RbSrFe4As4 (C2/m)

RbSrFe4As4 was modelled from KSrFe4As4 (C2/m; itself made from KFe2As2 by substitution) by replacing K by Rb. Relaxed with PBEsol (VASP) in place of PBEsol (GPAW), this cell has proportions that differ by 2%, so its geometry is uncertain.

Method
Structure relaxed by PBEsol in the program GPAW. Also run on that structure: rSCAN (VASP). Relaxed separately: the machine-learned potential SevenNet-l3i5.

Computing times, on virtual CPUs of a shared server
Method | k-points | One run
PBEsol (GPAW) | 8×4×8 | 11 min on 8 CPUs
rSCAN (VASP) | 8×4×8 | not given
SevenNet-l3i5 | n/a | under 1 s on 1 CPU
One run is the wall time to compute the 10-atom cell from scratch, at fixed geometry with those k-points, plus any analysis of its bands, orbitals and charges, which differs between methods.

The density of states is a broadened average over interpolated bands, and can be 20% or more from the value at the Fermi level itself. Bulk RbSrFe4As4 was computed with parallel spins. At its relaxed geometry under PBEsol, one antiparallel start ends within 15 meV per magnetic atom, so the true order is left open. The k-mesh alone can make changes of about 3% in the density of states, so its trend here is hardly resolved.

Properties
Property | Method and value
Formation energy (eV/atom) | PBEsol gives −0.405, SevenNet-l3i5 gives −0.420
Spin moment per atom (μB) | PBEsol gives 0.17, rSCAN gives 0.82
Volume per atom (Å³) | PBEsol gives 18.72, SevenNet-l3i5 gives 19.43
Bulk modulus (GPa) | SevenNet-l3i5 gives 61
Density of states at E_F (states/eV per atom) | PBEsol gives 0.80, rSCAN gives 0.57

It has no band gap in PBEsol, and the states at the Fermi level are mainly Fe d. In VASP, PBEsol converged to another spin state.

Stability
At 0 K, SevenNet-l3i5 finds no imaginary vibration in a supercell of 20 atoms.

Structure
The crystal is monoclinic (C2/m). Its primitive cell in fractional coordinates:
a, b, c = 3.805, 7.602, 6.998 Å; α, β, γ = 105.46°, 105.78°, 90°
Rb 0 0.5 0
Fe 0.7519 0.1253 0.5038
Fe 0.2481 0.8747 0.4962
Fe 0.7489 0.6224 0.4978
Fe 0.2511 0.3776 0.5022
As 0.3515 0.6829 0.7031
As 0.6479 0.8299 0.2958
As 0.3521 0.1701 0.7042
As 0.6485 0.3171 0.2969
Sr 0 0 0